Relaxed structures: K

The crystal structure of K was changed from bcc to hcp or fcc. The composition was held, and the atoms and the lattice relaxed within each structure's symmetry.

K (Im-3m), relaxed in PBE (SIESTA):
{"group": "Im-3m", "cell": {"a": 5.048}, "sites": [["K", "2a", 0, 0, 0]]}

K (P63/mmc), relaxed in PBE (SIESTA):
{"group": "P6_3/mmc", "cell": {"a": 4.468, "c": 7.334}, "sites": [["K", "2c", "1/3", "2/3", 0.25]]}

K (Fm-3m), relaxed in PBE (SIESTA):
{"group": "Fm-3m", "cell": {"a": 6.326}, "sites": [["K", "4a", 0, 0, 0]]}
